Relaxed structures: MnS

Biaxial strain was applied to MnS in the (001) plane. Positive strain is tensile. The atoms and the rest of the lattice relaxed, so that the only stress is the imposed one.

MnS (Fm-3m), -2.4% biaxial strain in the (001) plane, spin-polarized, not the ground state, relaxed in PBE (Quantum ESPRESSO):
{"group": "I4/mmm", "cell": {"a": 3.521, "c": 5.157}, "sites": [["Mn", "2a", 0, 0, 0], ["S", "2b", 0, 0, 0.5]]}

MnS (Fm-3m), -1.2% biaxial strain in the (001) plane, spin-polarized, not the ground state, relaxed in PBE (Quantum ESPRESSO):
{"group": "I4/mmm", "cell": {"a": 3.565, "c": 5.131}, "sites": [["Mn", "2a", 0, 0, 0], ["S", "2b", 0, 0, 0.5]]}

MnS (Fm-3m), +1.2% biaxial strain in the (001) plane, spin-polarized, not the ground state, relaxed in PBE (Quantum ESPRESSO):
{"group": "I4/mmm", "cell": {"a": 3.651, "c": 5.071}, "sites": [["Mn", "2a", 0, 0, 0], ["S", "2b", 0, 0, 0.5]]}

MnS (Fm-3m), +2.4% biaxial strain in the (001) plane, spin-polarized, not the ground state, relaxed in PBE (Quantum ESPRESSO):
{"group": "I4/mmm", "cell": {"a": 3.695, "c": 5.043}, "sites": [["Mn", "2a", 0, 0, 0], ["S", "2b", 0, 0, 0.5]]}

MnS (Fm-3m), +2.4% biaxial strain in the (001) plane, other dimensions held, spin-polarized, not the ground state, relaxed in PBE (Quantum ESPRESSO):
{"group": "I4/mmm", "cell": {"a": 3.695, "c": 5.103}, "sites": [["Mn", "2a", 0, 0, 0], ["S", "2b", 0, 0, 0.5]]}
